Relaxed structures: Au2P3

In Au2P3, every Au atom was replaced by Al, In or Hg. Each began in the structure of Au2P3, and the atoms and the lattice relaxed within its symmetry.

Au2P3 (C2/m), relaxed in PBE (SIESTA):
{"group": "C2/m", "cell": {"a": 5.956, "b": 14.66, "c": 4.745, "beta": 108.49}, "sites": [["Au", "4f", 0.25, 0.25, 0.5], ["Au", "4g", 0, 0.1086, 0], ["P", "4i", 0.1866, 0.5, 0.4785], ["P", "8j", 0.1726, 0.3789, 0.1813]]}

Al2P3 (C2/m), unstable to distortion according to a learned potential, relaxed in PBEsol (GPAW):
{"group": "C2/m", "cell": {"a": 5.506, "b": 16.466, "c": 4.266, "beta": 102.22}, "sites": [["Al", "4f", 0.25, 0.25, 0.5], ["Al", "4g", 0, 0.173, 0], ["P", "4i", 0.2021, 0.5, 0.486], ["P", "8j", 0.1658, 0.3883, 0.1912]]}

Al2P3 (C2/m), unstable to distortion according to a learned potential, relaxed in PBE (SIESTA):
{"group": "C2/m", "cell": {"a": 5.575, "b": 16.65, "c": 4.356, "beta": 102.29}, "sites": [["Al", "4f", 0.25, 0.25, 0.5], ["Al", "4g", 0, 0.1744, 0], ["P", "4i", 0.2006, 0.5, 0.479], ["P", "8j", 0.1662, 0.3875, 0.1894]]}

In2P3 (C2/m), unstable to distortion according to a learned potential, relaxed in PBE (SIESTA):
{"group": "C2/m", "cell": {"a": 5.996, "b": 17.615, "c": 4.851, "beta": 105.95}, "sites": [["In", "4f", 0.25, 0.25, 0.5], ["In", "4g", 0, 0.1504, 0], ["P", "4i", 0.1842, 0.5, 0.4702], ["P", "8j", 0.1461, 0.3964, 0.1945]]}

Hg2P3 (C2/m), unstable to distortion according to a learned potential, relaxed in PBE (SIESTA):
{"group": "C2/m", "cell": {"a": 5.793, "b": 19.457, "c": 4.405, "beta": 107.92}, "sites": [["Hg", "4f", 0.25, 0.25, 0.5], ["Hg", "4g", 0, 0.0929, 0], ["P", "4i", 0.1865, 0.5, 0.4694], ["P", "8j", 0.1573, 0.3962, 0.226]]}

In2P3 (C2/m), held on the lattice of Au2P3, relaxed in PBEsol (GPAW):
{"group": "C2/m", "cell": {"a": 5.854, "b": 14.534, "c": 4.677, "beta": 109.49}, "sites": [["In", "4f", 0.25, 0.25, 0.5], ["In", "4g", 0, 0.1437, 0], ["P", "4i", 0.2009, 0.5, 0.5529], ["P", "8j", 0.1649, 0.4021, 0.1865]]}

In2P3 (C2/m), held on the lattice of Au2P3, relaxed in PBE (SIESTA):
{"group": "C2/m", "cell": {"a": 5.954, "b": 14.66, "c": 4.745, "beta": 108.48}, "sites": [["In", "4f", 0.25, 0.25, 0.5], ["In", "4g", 0, 0.1439, 0], ["P", "4i", 0.196, 0.5, 0.5412], ["P", "8j", 0.1607, 0.4006, 0.1836]]}
